Relaxed structures from a DFT study of Ge on C's site in SiC (F-43m)

They can include metastable forms and reference structures, such as a clean host or a free molecule. Learned potentials proposed many of the starting structures, and made any amorphous part.

A periodic cell (C35GeSi36), relaxed in r2SCAN:
72
Lattice="0 -4.3567 8.7134 8.7134 0 4.3567 -4.3567 8.7134 0" pbc="T T T"
Ge 1.09 1.089 1.089
C -1.146 3.332 1.09
Si -2.214 4.396 2.185
Si 0.03 6.494 2.178
Si 2.342 -0.163 2.343
Si -0.158 2.347 2.339
C 1.088 -1.144 3.331
C -1.138 1.098 3.327
C 3.33 1.09 3.323
C 1.092 3.329 3.319
C -1.091 5.444 3.282
C 3.264 5.439 3.263
C 1.091 7.611 3.265
Si 0 0.007 4.366
Si 4.399 0.002 4.386
Si 2.185 2.192 4.356
Si 6.53 2.187 4.358
Si -0.003 4.38 4.394
Si 4.355 4.363 4.355
Si -2.178 6.507 4.399
Si 2.159 6.5 4.354
C 3.281 -1.086 5.448
C 1.091 1.113 5.424
C 3.275 3.274 5.448
C 5.423 5.468 5.448
C 3.209 7.573 5.447
C 5.47 1.097 5.465
C -1.094 3.272 5.454
C -3.274 5.426 5.47
C 1.093 5.442 5.452
Si -0.006 -2.178 6.529
Si 2.185 0.038 6.497
Si 6.542 0.008 6.544
Si -0.002 2.183 6.531
Si 4.366 2.191 6.536
Si -2.185 4.349 6.542
Si 2.181 4.356 6.539
Si 0.036 6.538 6.515
Si 4.345 6.538 6.542
C 5.454 -1.083 7.621
C 1.09 -1.03 7.56
C -1.09 1.091 7.618
C 3.278 1.097 7.612
C -3.276 3.206 7.574
C 1.09 3.261 7.619
C 5.44 3.28 7.634
C -1.041 5.445 7.567
C 3.262 5.445 7.632
Si 2.338 -2.014 8.549
Si 6.531 -2.174 8.711
Si 0.001 0.008 8.707
Si 4.391 0.028 8.703
Si -2.184 2.171 8.713
Si 2.179 2.171 8.703
Si 6.51 2.189 8.746
Si -0.002 4.352 8.702
Si 4.347 4.357 8.722
C 5.423 -3.268 9.78
C 7.619 -1.088 9.801
C 3.329 -1.036 9.796
C 1.109 1.066 9.795
C 5.446 1.09 9.801
C -1.035 3.205 9.802
C 3.255 3.258 9.796
Si 4.365 -2.176 10.886
Si 2.188 -0.004 10.886
Si 6.535 0.003 10.891
Si 4.346 2.146 10.866
Si 2.14 4.353 10.855
C 7.56 -3.268 11.922
C 5.445 -1.083 11.981
Si 4.191 4.198 12.909

A periodic cell (C35GeSi36, charge +2, atomic moments summing to 1.3 μB), relaxed in r2SCAN:
72
Lattice="0 -4.3567 8.7134 8.7134 0 4.3567 -4.3567 8.7134 0" pbc="T T T"
Ge 1.093 1.127 1.089
C -1.134 3.313 1.089
Si -2.218 4.389 2.19
Si 0.031 6.494 2.182
Si 2.373 -0.192 2.373
Si -0.202 2.332 2.374
C 1.078 -1.12 3.308
C -1.156 1.089 3.338
C 3.307 1.102 3.301
C 1.095 3.308 3.304
C -1.092 5.446 3.275
C 3.265 5.441 3.263
C 1.092 7.618 3.263
Si 2.158 6.495 4.342
Si -0.009 0.01 4.381
Si 4.397 -0.005 4.387
Si 2.181 2.19 4.372
Si 6.517 2.188 4.363
Si -0.007 4.376 4.391
Si 4.352 4.355 4.355
Si -2.171 6.505 4.398
C 3.278 -1.085 5.443
C 1.086 1.108 5.432
C 3.273 3.271 5.447
C 1.107 5.444 5.44
C 5.428 5.459 5.444
C 5.457 1.099 5.459
C -1.094 3.27 5.451
C -3.274 5.436 5.46
C 3.227 7.596 5.455
Si -0.001 -2.173 6.52
Si 2.19 0.038 6.501
Si 6.522 0.011 6.548
Si -0.001 2.183 6.537
Si 4.359 2.191 6.538
Si -2.173 4.358 6.525
Si 2.187 4.354 6.537
Si 0.048 6.539 6.504
Si 4.348 6.522 6.537
C 5.45 -1.084 7.621
C 1.088 -1.046 7.576
C -1.088 1.091 7.623
C 3.276 1.094 7.616
C -3.264 3.236 7.594
C 1.095 3.263 7.619
C 5.438 3.277 7.635
C -1.023 5.442 7.555
C 3.263 5.449 7.628
Si 2.375 -2.025 8.516
Si 6.537 -2.172 8.709
Si 0.004 0.01 8.712
Si 4.388 0.029 8.701
Si -2.183 2.157 8.715
Si 2.182 2.175 8.701
Si 0.02 4.357 8.696
Si 4.346 4.359 8.716
Si 6.495 2.19 8.757
C 5.436 -3.262 9.786
C 7.618 -1.088 9.806
C 3.316 -1.049 9.802
C 1.104 1.076 9.795
C 5.439 1.09 9.819
C -1.052 3.232 9.791
C 3.26 3.264 9.8
Si 4.378 -2.172 10.885
Si 2.18 -0.002 10.881
Si 6.535 0 10.899
Si 4.336 2.144 10.863
Si 2.144 4.348 10.852
C 7.582 -3.255 11.944
C 5.445 -1.085 11.983
Si 4.159 4.171 12.881

A periodic cell (C35GeSi36, charge +4), relaxed in r2SCAN:
72
Lattice="0 -4.3567 8.7134 8.7134 0 4.3567 -4.3567 8.7134 0" pbc="T T T"
Ge 1.118 1.149 1.076
C -1.106 3.287 1.079
Si -2.22 4.382 2.2
Si 0.035 6.495 2.191
Si 2.391 -0.22 2.424
Si -0.238 2.325 2.409
C 1.072 -1.112 3.304
C -1.163 1.078 3.343
C 3.291 1.116 3.289
C 1.106 3.287 3.278
C -1.091 5.447 3.269
C 3.268 5.442 3.266
C 1.092 7.627 3.262
Si 2.153 6.486 4.328
Si -0.013 0.005 4.397
Si 4.403 -0.011 4.393
Si 2.182 2.187 4.386
Si 6.508 2.186 4.361
Si 4.353 4.345 4.357
Si -0.015 4.369 4.39
Si -2.163 6.498 4.409
C 3.278 -1.081 5.439
C 1.079 1.111 5.435
C 3.271 3.272 5.447
C 1.119 5.441 5.429
C 5.434 5.45 5.442
C 5.453 1.104 5.456
C -1.096 3.269 5.451
C -3.275 5.439 5.456
C 3.238 7.604 5.463
Si 0.005 -2.169 6.514
Si 2.195 0.044 6.5
Si 6.509 0.006 6.549
Si -0.002 2.182 6.543
Si 4.354 2.192 6.539
Si -2.166 4.365 6.519
Si 2.19 4.35 6.539
Si 0.059 6.539 6.494
Si 4.35 6.507 6.542
C -1.009 5.446 7.542
C 5.449 -1.084 7.62
C 1.087 -1.041 7.572
C -1.092 1.092 7.626
C 3.276 1.097 7.617
C -3.256 3.269 7.622
C 1.093 3.268 7.619
C 5.442 3.271 7.634
C 3.264 5.447 7.628
Si 2.396 -2.016 8.488
Si 6.542 -2.171 8.707
Si 0.01 0.012 8.706
Si 4.387 0.032 8.693
Si -2.183 2.148 8.72
Si 2.181 2.177 8.695
Si 0.028 4.364 8.692
Si 4.346 4.359 8.713
Si 6.485 2.191 8.765
C 5.441 -3.254 9.787
C 7.616 -1.088 9.809
C 3.314 -1.046 9.804
C 1.096 1.088 9.791
C 5.435 1.09 9.835
C -1.08 3.265 9.784
C 3.261 3.269 9.799
Si 2.141 4.343 10.841
Si 4.385 -2.168 10.882
Si 2.179 0.001 10.871
Si 6.535 -0.007 10.905
Si 4.318 2.139 10.853
C 7.597 -3.242 11.958
C 5.444 -1.087 11.986
Si 4.11 4.142 12.856

A periodic cell (C35GeSi36, charge +4, atomic moments summing to 1.3 μB), relaxed in r2SCAN:
72
Lattice="0 -4.3567 8.7134 8.7134 0 4.3567 -4.3567 8.7134 0" pbc="T T T"
Ge 1.106 1.105 1.102
C -1.128 3.317 1.078
Si -2.227 4.396 2.197
Si 0.036 6.487 2.185
Si 2.387 -0.231 2.387
Si -0.228 2.397 2.388
C 1.075 -1.124 3.306
C -1.127 1.089 3.306
C 3.292 1.103 3.289
C 1.107 3.306 3.297
C -1.09 5.448 3.275
C 3.269 5.442 3.266
C 1.092 7.619 3.266
Si 2.149 6.487 4.337
Si -0.001 0.006 4.384
Si 4.396 -0.013 4.389
Si 2.181 2.184 4.378
Si 6.508 2.188 4.36
Si 4.353 4.346 4.356
Si -0.015 4.378 4.396
Si -2.169 6.498 4.404
C 3.273 -1.085 5.447
C 1.081 1.11 5.435
C 3.271 3.27 5.446
C 1.106 5.443 5.45
C 5.429 5.455 5.44
C 5.45 1.104 5.454
C -1.093 3.273 5.454
C -3.274 5.436 5.458
C 3.242 7.607 5.459
Si 0.001 -2.172 6.508
Si 6.514 0.009 6.538
Si 2.196 0.05 6.495
Si -0.003 2.183 6.54
Si 4.355 2.192 6.536
Si 2.188 4.347 6.541
Si -2.181 4.355 6.52
Si 0.047 6.548 6.509
Si 4.349 6.507 6.541
C 5.452 -1.082 7.623
C 1.077 -1.043 7.582
C -1.09 1.091 7.619
C 3.274 1.096 7.621
C -3.258 3.245 7.605
C 1.092 3.266 7.62
C 5.441 3.275 7.632
C -1.05 5.441 7.589
C 3.263 5.445 7.627
Si 2.388 -1.962 8.487
Si 6.544 -2.175 8.708
Si 0 0.026 8.709
Si 4.39 0.032 8.691
Si -2.18 2.144 8.714
Si 2.179 2.177 8.7
Si 0.028 4.35 8.708
Si 4.345 4.358 8.715
Si 6.496 2.2 8.754
C 5.444 -3.258 9.792
C 3.304 -1.057 9.816
C 7.62 -1.086 9.8
C 1.105 1.08 9.794
C 5.448 1.088 9.817
C -1.051 3.227 9.788
C 3.265 3.265 9.801
Si 2.144 4.336 10.849
Si 4.384 -2.179 10.889
Si 2.178 0.008 10.88
Si 6.54 -0.007 10.899
Si 4.329 2.134 10.852
C 7.603 -3.244 11.961
C 5.444 -1.086 11.981
Si 4.133 4.132 12.848

A periodic cell (C35GeSi36, charge +1, atomic moments summing to 0.6 μB), relaxed in r2SCAN:
72
Lattice="0 -4.3567 8.7134 8.7134 0 4.3567 -4.3567 8.7134 0" pbc="T T T"
Ge 1.118 1.113 1.111
C -1.156 3.335 1.085
Si -2.222 4.398 2.184
Si 0.032 6.488 2.175
Si 2.333 -0.196 2.334
Si -0.197 2.34 2.329
C 1.083 -1.151 3.33
C -1.15 1.094 3.326
C 3.312 1.086 3.302
C 1.093 3.312 3.299
C -1.093 5.444 3.278
C 3.264 5.44 3.261
C 1.094 7.613 3.264
Si 2.157 6.497 4.344
Si -0.006 0.005 4.365
Si 4.388 -0.005 4.379
Si 2.177 2.182 4.351
Si 6.517 2.193 4.359
Si -0.009 4.373 4.383
Si 4.351 4.356 4.353
Si -2.181 6.501 4.4
C 3.277 -1.089 5.444
C 1.085 1.11 5.42
C 3.269 3.268 5.438
C 1.102 5.442 5.441
C 5.418 5.464 5.444
C 5.459 1.095 5.454
C -1.096 3.27 5.45
C -3.278 5.423 5.467
C 3.226 7.595 5.453
Si -0.002 -2.172 6.519
Si 2.181 0.04 6.49
Si 6.524 0.013 6.545
Si -0.005 2.179 6.528
Si 4.359 2.189 6.53
Si 2.181 4.348 6.533
Si -2.178 4.355 6.531
Si 0.036 6.536 6.506
Si 4.347 6.526 6.545
C 5.447 -1.085 7.617
C 1.086 -1.029 7.553
C -1.096 1.088 7.614
C 3.275 1.095 7.608
C -3.268 3.229 7.596
C 1.089 3.257 7.614
C 5.435 3.277 7.629
C -1.033 5.441 7.563
C 3.257 5.441 7.626
Si 2.331 -2.022 8.518
Si 6.53 -2.176 8.705
Si -0.002 0.009 8.702
Si 4.381 0.025 8.698
Si -2.179 2.158 8.717
Si 2.178 2.168 8.698
Si 6.501 2.19 8.746
Si 0.006 4.345 8.701
Si 4.345 4.356 8.716
C 5.43 -3.268 9.783
C 3.315 -1.051 9.794
C 7.613 -1.092 9.797
C 1.108 1.065 9.791
C 5.439 1.091 9.81
C -1.033 3.199 9.799
C 3.257 3.259 9.796
Si 4.363 -2.182 10.88
Si 2.181 -0.007 10.875
Si 6.532 -0.004 10.89
Si 4.337 2.144 10.863
Si 2.142 4.345 10.852
C 7.579 -3.259 11.942
C 5.437 -1.088 11.975
Si 4.169 4.178 12.891

A periodic cell (C35GeSi36, charge +3, atomic moments summing to 1.9 μB), relaxed in r2SCAN:
72
Lattice="0 -4.3567 8.7134 8.7134 0 4.3567 -4.3567 8.7134 0" pbc="T T T"
Ge 1.09 1.079 1.089
C -1.124 3.309 1.078
Si -2.222 4.394 2.196
Si 0.033 6.494 2.186
Si 2.388 -0.199 2.388
Si -0.208 2.394 2.387
C 1.079 -1.123 3.307
C -1.12 1.088 3.305
C 3.31 1.102 3.308
C 1.105 3.308 3.302
C -1.09 5.445 3.276
C 3.267 5.439 3.265
C 1.09 7.617 3.266
Si 2.151 6.493 4.343
Si 0.001 0.006 4.383
Si 4.401 -0.005 4.39
Si 2.186 2.186 4.38
Si 6.513 2.182 4.355
Si -0.012 4.38 4.398
Si 4.354 4.351 4.355
Si -2.17 6.502 4.401
C 3.276 -1.086 5.448
C 1.084 1.107 5.437
C 3.273 3.272 5.448
C 5.431 5.455 5.442
C 5.459 1.1 5.46
C -1.093 3.271 5.453
C -3.275 5.434 5.457
C 1.099 5.441 5.452
C 3.231 7.593 5.452
Si -0.007 -2.179 6.512
Si 2.196 0.046 6.499
Si 6.523 0.007 6.536
Si -0.003 2.184 6.541
Si 4.359 2.191 6.536
Si -2.186 4.352 6.523
Si 2.187 4.351 6.542
Si 0.043 6.549 6.511
Si 4.35 6.517 6.537
C 1.076 -1.05 7.584
C 5.453 -1.083 7.622
C -1.091 1.091 7.621
C 3.274 1.095 7.62
C -3.266 3.229 7.59
C 1.09 3.266 7.62
C 5.442 3.274 7.632
C -1.058 5.439 7.589
C 3.265 5.447 7.627
Si 2.385 -1.964 8.501
Si 6.54 -2.175 8.708
Si 0 0.025 8.71
Si 4.392 0.032 8.694
Si -2.184 2.154 8.713
Si 2.178 2.178 8.702
Si 0.021 4.353 8.707
Si 4.344 4.358 8.716
Si 6.5 2.199 8.752
C 5.436 -3.261 9.785
C 3.305 -1.054 9.813
C 7.62 -1.086 9.8
C 1.102 1.079 9.795
C 5.449 1.086 9.809
C -1.054 3.23 9.791
C 3.261 3.261 9.797
Si 2.141 4.344 10.847
Si 4.384 -2.178 10.89
Si 2.18 0.011 10.884
Si 6.539 -0.003 10.897
Si 4.335 2.14 10.855
C 7.579 -3.257 11.937
C 5.446 -1.085 11.981
Si 4.144 4.155 12.857

A periodic cell (C71GeSi72), relaxed in r2SCAN:
144
Lattice="-8.7134 -6.535 6.535 -8.7134 -6.535 -6.535 8.7134 -6.535 6.535" pbc="T T T"
Si -6.374 -6.698 -4.194
C -7.625 -7.683 -3.208
C -5.387 -5.447 -3.209
Si -10.885 -8.711 -2.181
Si -8.715 -6.535 -2.167
Si -6.534 -8.752 -2.142
Si -4.323 -6.542 -2.14
C -9.806 -11.981 -1.084
C -5.439 -11.983 -1.085
C -11.973 -9.796 -1.095
C -7.627 -9.825 -1.067
C -3.269 -9.8 -1.092
C -9.803 -7.625 -1.085
C -5.444 -7.633 -1.079
C -3.253 -5.446 -1.068
Si -8.714 -13.063 0.009
Si -10.895 -10.89 -0.003
Si -6.532 -10.902 0.008
Si -2.188 -10.889 -0.002
Si -8.716 -8.72 0.004
Si -4.356 -8.715 0.005
Si -0.003 -8.702 -0.001
Si -6.537 -6.54 0.001
Si -2.171 -6.531 0.01
Si -4.366 -4.365 0.007
Si -2.212 -2.216 -0.005
C -9.806 -14.155 1.091
C -5.439 -14.155 1.091
C -11.984 -11.982 1.088
C -7.624 -11.981 1.09
C -3.264 -11.981 1.09
Ge 1.09 -11.981 1.09
C -9.808 -9.806 1.088
C -5.442 -9.808 1.089
C -1.149 -9.743 1.091
C -7.625 -7.63 1.088
C -3.284 -7.605 1.09
C 1.09 -7.625 1.09
C -5.46 -5.447 1.091
C -1.074 -5.448 1.091
C -3.282 -3.289 1.091
C 1.088 -3.268 1.091
C -1.147 -1.148 1.088
Si -8.715 -15.242 2.175
Si -10.895 -13.072 2.181
Si -6.532 -13.062 2.17
Si -2.186 -13.072 2.183
Si -13.06 -10.889 2.18
Si -8.717 -10.9 2.169
Si -4.354 -10.891 2.18
Si -10.894 -8.713 2.173
Si -6.533 -8.719 2.172
Si -2.213 -8.676 2.186
Si 2.182 -8.704 2.18
Si -8.71 -6.539 2.177
Si -4.366 -6.528 2.176
Si 0.003 -6.535 2.185
Si -2.169 -4.363 2.172
Si 2.176 -4.358 2.184
Si -0.004 -2.189 2.181
Si -0.161 -10.729 2.341
C -7.627 -14.136 3.247
C -7.623 -9.824 3.245
C -3.251 -5.448 3.249
C -11.974 -14.165 3.275
C -3.268 -14.161 3.271
C -9.809 -11.98 3.264
C -5.442 -11.98 3.264
C -1.147 -11.978 3.327
C -11.979 -9.799 3.27
C -3.276 -9.797 3.274
C 1.09 -9.744 3.326
C -9.805 -7.631 3.257
C -5.448 -7.627 3.264
C -1.091 -7.616 3.276
C 3.269 -7.621 3.269
C 1.091 -5.448 3.274
C -1.088 -3.274 3.271
C 3.271 -3.278 3.275
Si -6.533 -15.21 4.32
Si -8.716 -8.75 4.32
Si -6.534 -6.537 4.349
Si -4.322 -4.351 4.322
Si -10.886 -15.25 4.36
Si -8.718 -13.064 4.351
Si -4.356 -13.065 4.356
Si -10.895 -10.896 4.357
Si -6.534 -10.896 4.351
Si -2.212 -10.884 4.394
Si 2.182 -10.889 4.368
Si -4.363 -8.711 4.359
Si 0.001 -8.677 4.395
Si 4.351 -8.716 4.356
Si -2.178 -6.531 4.359
Si 2.183 -6.532 4.363
Si -0.002 -4.364 4.363
Si 4.359 -4.363 4.357
C -7.624 -16.277 5.388
C -9.803 -14.153 5.445
C -5.444 -14.148 5.44
C -7.626 -11.98 5.441
C 1.09 -11.98 5.447
C -9.806 -9.812 5.439
C -5.448 -9.807 5.444
C -7.626 -7.684 5.388
C -3.266 -7.628 5.443
C 5.44 -7.631 5.44
C -5.388 -5.444 5.388
C -3.284 -11.981 5.466
C -1.091 -9.795 5.456
C 3.268 -9.801 5.452
C 1.094 -7.604 5.47
Si -6.375 -17.264 6.374
Si -8.875 -6.697 6.373
Si -4.323 -15.211 6.528
Si -6.539 -13.068 6.53
Si -2.169 -13.061 6.539
Si -8.713 -10.892 6.531
Si -4.366 -10.895 6.543
Si 0.004 -10.885 6.537
Si -6.535 -8.725 6.534
Si -2.179 -8.712 6.54
Si 2.183 -8.709 6.542
Si -4.347 -6.538 6.531
Si 4.361 -6.538 6.534
C -5.386 -16.279 7.623
C -3.252 -14.138 7.624
C -5.46 -11.98 7.624
C -1.075 -11.98 7.624
C -3.252 -9.822 7.623
C 1.09 -9.797 7.627
C -5.387 -7.684 7.625
Si -4.366 -13.065 8.705
Si -2.169 -10.898 8.709
Si 2.177 -10.886 8.715
Si -4.322 -8.75 8.72
Si 4.36 -8.713 8.71
C -3.282 -11.98 9.781
C 1.09 -11.981 9.804
C -1.089 -9.8 9.799
C 3.272 -9.795 9.796
Si -2.212 -13.077 10.854
Si -0.001 -10.889 10.882
C -1.148 -11.982 11.922

A periodic cell (C71GeSi72, charge +2, atomic moments summing to 1.3 μB), relaxed in r2SCAN:
144
Lattice="-8.7134 -6.535 6.535 -8.7134 -6.535 -6.535 8.7134 -6.535 6.535" pbc="T T T"
Si -6.372 -6.743 -4.14
C -7.631 -7.694 -3.197
C -5.405 -5.445 -3.22
Si -10.883 -8.712 -2.182
Si -6.532 -8.768 -2.124
Si -4.319 -6.554 -2.136
Si -8.713 -6.546 -2.145
C -11.973 -9.798 -1.099
C -7.629 -9.83 -1.063
C -3.267 -9.805 -1.09
C -9.804 -7.63 -1.08
C -5.444 -7.635 -1.079
C -3.254 -5.445 -1.074
Si -13.057 -13.065 -0.002
Si -8.718 -13.062 0.009
Si -10.892 -10.891 -0.004
Si -6.534 -10.904 0.011
Si -2.201 -10.896 0.001
Si -8.715 -8.723 0.009
Si -4.354 -8.722 0.007
Si -6.535 -6.544 0.009
Si -2.167 -6.536 0.005
Si -4.364 -4.367 0.003
Si -2.219 -2.225 -0.015
C -11.982 -11.983 1.088
C -7.624 -11.982 1.088
C -3.269 -11.984 1.089
Ge 1.122 -11.972 1.079
C -9.807 -9.809 1.089
C -5.442 -9.809 1.09
C -1.121 -9.772 1.081
C -7.624 -7.632 1.091
C -3.275 -7.614 1.084
C 1.09 -7.622 1.087
C -5.452 -5.449 1.089
C -1.078 -5.448 1.085
C -3.28 -3.285 1.092
C 1.09 -3.277 1.09
C -1.131 -1.136 1.099
Si -10.891 -13.073 2.18
Si -6.534 -13.059 2.166
Si -2.203 -13.073 2.182
Si -13.057 -10.894 2.172
Si -8.717 -10.903 2.169
Si -4.36 -10.892 2.181
Si -10.895 -8.721 2.17
Si -6.533 -8.721 2.172
Si -2.214 -8.675 2.196
Si 2.182 -8.694 2.171
Si -8.71 -6.54 2.172
Si -4.361 -6.53 2.175
Si 0.004 -6.531 2.18
Si -2.167 -4.363 2.168
Si 2.177 -4.367 2.186
Si 0.003 -2.21 2.187
Si -0.203 -10.711 2.39
C -7.627 -14.134 3.239
C -3.248 -5.45 3.244
C -11.975 -14.167 3.274
C -3.268 -14.162 3.269
C -9.806 -11.983 3.264
C -5.441 -11.982 3.263
C -1.136 -11.992 3.322
C -11.983 -9.804 3.268
C -7.618 -9.822 3.251
C -3.271 -9.801 3.274
C 1.098 -9.768 3.309
C -9.803 -7.631 3.261
C -5.445 -7.628 3.261
C -1.089 -7.621 3.272
C 3.266 -7.623 3.27
C 1.087 -5.449 3.273
C -1.09 -3.276 3.269
C 3.268 -3.279 3.277
Si -6.53 -15.199 4.302
Si -8.713 -13.067 4.347
Si -10.894 -10.902 4.35
Si -8.723 -8.759 4.312
Si -6.529 -6.53 4.33
Si -4.315 -4.345 4.308
Si -10.882 -15.255 4.361
Si -4.356 -13.066 4.354
Si -6.532 -10.901 4.351
Si -2.222 -10.882 4.406
Si 2.18 -10.897 4.385
Si -4.366 -8.71 4.362
Si -0.01 -8.672 4.401
Si 4.347 -8.722 4.351
Si -2.182 -6.529 4.359
Si 2.179 -6.531 4.361
Si -0.002 -4.365 4.364
Si 4.358 -4.366 4.362
C -7.625 -16.268 5.37
C -9.801 -14.157 5.442
C -5.442 -14.151 5.436
C -7.623 -11.984 5.439
C -9.803 -9.811 5.44
C -5.447 -9.809 5.445
C -7.614 -7.663 5.407
C -3.269 -7.627 5.444
C 5.441 -7.631 5.441
C -5.388 -5.446 5.381
C -1.095 -5.449 5.448
C 3.27 -5.449 5.449
C -3.282 -11.986 5.466
C 1.089 -11.985 5.454
C -1.091 -9.799 5.454
C 3.267 -9.803 5.452
C 1.093 -7.609 5.462
Si -6.361 -17.231 6.323
Si -8.918 -6.741 6.341
Si -8.704 -15.228 6.525
Si -4.317 -15.209 6.519
Si -6.534 -13.068 6.528
Si -2.17 -13.065 6.541
Si -8.708 -10.902 6.528
Si -4.367 -10.897 6.545
Si 0.002 -10.888 6.544
Si -6.535 -8.741 6.539
Si -2.183 -8.709 6.543
Si 2.18 -8.709 6.541
Si 4.352 -6.539 6.533
C -5.395 -16.284 7.622
C -3.252 -14.143 7.627
C -5.455 -11.984 7.626
C -1.08 -11.981 7.625
C -3.258 -9.819 7.622
C 1.089 -9.797 7.623
C -5.411 -7.667 7.62
C -1.095 -7.622 7.623
C 3.271 -7.621 7.622
Si -4.364 -13.072 8.706
Si -2.17 -10.9 8.711
Si 2.18 -10.886 8.705
Si -4.322 -8.755 8.733
Si -0.001 -8.706 8.706
Si 4.358 -8.71 8.706
C -3.279 -11.979 9.789
C 1.091 -11.981 9.795
C -1.09 -9.801 9.796
C 3.272 -9.795 9.788
Si -2.217 -13.089 10.848
Si 0.007 -10.884 10.863
C -1.125 -11.975 11.94

A periodic cell (C71GeSi72, charge +1, atomic moments summing to 0.6 μB), relaxed in r2SCAN:
144
Lattice="-8.7134 -6.535 6.535 -8.7134 -6.535 -6.535 8.7134 -6.535 6.535" pbc="T T T"
Si -6.376 -6.746 -4.187
C -7.627 -7.693 -3.199
C -5.409 -5.447 -3.224
Si -8.716 -10.898 -2.167
Si -4.353 -10.897 -2.171
Si -10.884 -8.71 -2.178
Si -8.716 -6.536 -2.159
Si -6.532 -8.761 -2.129
Si -4.327 -6.548 -2.143
C -9.809 -11.979 -1.082
C -5.439 -11.983 -1.082
C -11.975 -9.795 -1.095
C -7.627 -9.829 -1.06
C -3.265 -9.802 -1.087
C -9.802 -7.627 -1.081
C -5.443 -7.632 -1.078
C -3.257 -5.442 -1.073
Si -8.718 -13.058 0.013
Si -4.353 -13.07 0.003
Si -10.894 -10.889 0
Si -6.531 -10.902 0.014
Si -2.19 -10.882 0.011
Si -8.714 -8.721 0.008
Si -4.353 -8.714 0.009
Si -0.001 -8.696 0
Si -6.537 -6.538 0.004
Si -2.172 -6.532 0.008
Si -4.365 -4.361 0.003
Si -2.207 -2.215 -0.01
C -9.809 -14.154 1.092
C -5.439 -14.154 1.089
C -11.984 -11.981 1.091
C -7.624 -11.979 1.093
C -3.263 -11.979 1.093
Ge 1.105 -11.951 1.117
C -9.807 -9.805 1.093
C -5.438 -9.806 1.092
C -1.15 -9.736 1.094
C -7.622 -7.63 1.091
C -3.286 -7.6 1.09
C 1.089 -7.622 1.091
C -5.457 -5.441 1.09
C -1.077 -5.446 1.088
C -3.275 -3.28 1.092
C 1.091 -3.273 1.093
C -1.119 -1.126 1.1
Si -8.716 -15.239 2.174
Si -4.353 -15.243 2.175
Si -10.895 -13.072 2.183
Si -6.531 -13.058 2.17
Si -2.19 -13.061 2.19
Si -13.064 -10.895 2.175
Si -8.716 -10.9 2.172
Si -4.353 -10.887 2.185
Si -10.895 -8.717 2.175
Si -6.529 -8.719 2.174
Si -2.217 -8.668 2.189
Si 2.174 -8.7 2.182
Si -8.707 -6.54 2.175
Si -4.366 -6.524 2.176
Si 0.002 -6.533 2.186
Si -2.166 -4.361 2.171
Si 2.177 -4.363 2.19
Si 0.007 -2.203 2.19
Si -0.186 -10.715 2.357
C -7.627 -14.133 3.243
C -3.249 -5.445 3.246
C -11.975 -14.167 3.276
C -3.265 -14.159 3.27
C -9.808 -11.98 3.267
C -5.438 -11.98 3.265
C -1.15 -11.977 3.335
C -11.984 -9.803 3.27
C -7.617 -9.822 3.25
C -3.273 -9.793 3.278
C 1.088 -9.742 3.329
C -9.8 -7.631 3.264
C -5.445 -7.626 3.264
C -1.093 -7.613 3.278
C 3.267 -7.62 3.273
C 1.088 -5.447 3.277
C -1.089 -3.273 3.272
C 3.272 -3.279 3.279
Si -6.532 -15.201 4.311
Si -8.714 -8.757 4.316
Si -6.526 -6.532 4.335
Si -4.317 -4.348 4.314
Si -10.884 -15.251 4.362
Si -8.714 -13.064 4.351
Si -4.353 -13.064 4.358
Si -10.895 -10.897 4.354
Si -6.529 -10.899 4.353
Si -2.217 -10.883 4.403
Si 2.172 -10.889 4.371
Si -4.362 -8.71 4.363
Si -0.005 -8.671 4.401
Si 4.349 -8.717 4.355
Si -2.181 -6.529 4.361
Si 2.179 -6.53 4.367
C -7.625 -16.27 5.379
C -9.802 -14.153 5.444
C -5.443 -14.15 5.439
C -7.622 -11.981 5.441
C -9.8 -9.809 5.442
C -5.445 -9.81 5.446
C -7.611 -7.673 5.4
C -3.268 -7.625 5.447
C 5.447 -7.628 5.444
C -5.386 -5.445 5.382
C -3.285 -11.982 5.472
C 1.089 -11.981 5.45
C -1.093 -9.793 5.459
C 3.266 -9.8 5.451
C 1.09 -7.6 5.472
Si -6.374 -17.257 6.331
Si -8.879 -6.731 6.348
Si -4.325 -15.213 6.525
Si -6.536 -13.068 6.533
Si -2.17 -13.064 6.54
Si -8.707 -10.898 6.532
Si -4.365 -10.897 6.548
Si 0.001 -10.885 6.539
Si -6.526 -8.739 6.54
Si -2.181 -8.711 6.543
Si 2.179 -8.705 6.542
Si -4.346 -6.537 6.535
C -5.405 -16.291 7.624
C -3.255 -14.144 7.63
C -5.456 -11.982 7.631
C -1.076 -11.984 7.626
C -3.249 -9.826 7.627
C 1.088 -9.795 7.625
C -5.387 -7.69 7.626
Si -4.364 -13.069 8.711
Si -2.165 -10.901 8.711
Si 2.177 -10.882 8.71
Si -4.316 -8.759 8.724
C -3.273 -11.98 9.794
C 1.092 -11.98 9.8
C -1.088 -9.801 9.799
C 3.272 -9.793 9.793
Si -2.206 -13.083 10.858
Si 0.008 -10.882 10.871
C -1.115 -11.973 11.951
